Cubic Ti4Si3C from first principles

This crystal was built from TiC (Fm-3m) by replacing 75% of the C by Si in an ordered pattern.

How was it computed?
Our DFT code relaxed the cell in r2SCAN, with our DFT code's soft PAW datasets, plane waves to 500 eV, Gaussian smearing of 0.1 eV. A copy was also relaxed with the hybrid HSE06 (our DFT code) and PBEsol (our DFT code).

Computing times, on virtual CPUs of a shared AMD EPYC server
Method | k-points | One run
r2SCAN (our DFT code) | 9×9×9 | 29 s on 1 CPU
r2SCAN (VASP) | 9×9×9 | not given
PBEsol (our DFT code) | 9×9×9 | 15 s on 1 CPU
HSE06 (our DFT code) | 7×7×7 | 32 s on 4 CPUs
RPA@r2SCAN (VASP) | n/a | not given
One run is the wall time to compute the 8-atom cell from scratch, at fixed geometry with those k-points, plus any analysis of its bands, orbitals and charges, which differs between methods. The RPA's time for a cell covers about twenty starts of its program, on the primitive cell and several k-meshes, which count as one run.

A machine-learned potential finds that this structure, once disturbed, distorts and gains at least 56 meV per atom. The formation energy's elemental references include diamond-cubic C. HSE06 tends to make a metal's bands too wide and its moments too large, so a GGA is often nearer to measurement. The density of states is a broadened average over interpolated bands, and can be 20% or more from the value at the Fermi level itself.

Where are the atoms?
The crystal is cubic (Pm-3m). Its primitive cell in extended XYZ format, in Å:
8
Lattice="0 -4.9216 0 -4.9216 0 0 0 0 -4.9216" pbc="T T T"
Si -2.461 -2.461 -2.461
Si 0 -2.461 0
Si -2.461 0 0
C 0 0 -2.461
Ti 0 0 0
Ti -2.461 0 -2.461
Ti 0 -2.461 -2.461
Ti -2.461 -2.461 0

What does the calculation predict?
Formation energy (eV/atom): r2SCAN gives −0.310, HSE06 gives −0.326, PBEsol gives −0.302
Volume per atom (Å³): r2SCAN gives 14.90, HSE06 gives 14.66, PBEsol gives 14.49
Bulk modulus (GPa): HSE06 gives 144, PBEsol gives 140
Density of states within 0.4 eV of E_F (states/eV per atom): r2SCAN gives 0.27, HSE06 gives 0.18, PBEsol gives 0.32
Shear modulus (GPa): HSE06 gives 65, PBEsol gives 49

It has no band gap in r2SCAN, and the states at the Fermi level are mainly Ti d. It has none in HSE06 either. RPA@r2SCAN in the program VASP disagrees on the formation energy, giving −0.177 eV/atom.

What is known of its stability?
At 0 K, r2SCAN finds it unstable, with imaginary vibration at the zone centre (down to 220i cm⁻¹). The RPA's numerical error is about 5 meV per atom in a crystal with a clear gap and 15 in one without, or at times three times that, so it doesn't resolve smaller differences. In RPA@r2SCAN (VASP), at the r2SCAN geometry, this crystal's formation energy from the elements is −0.177 eV/atom.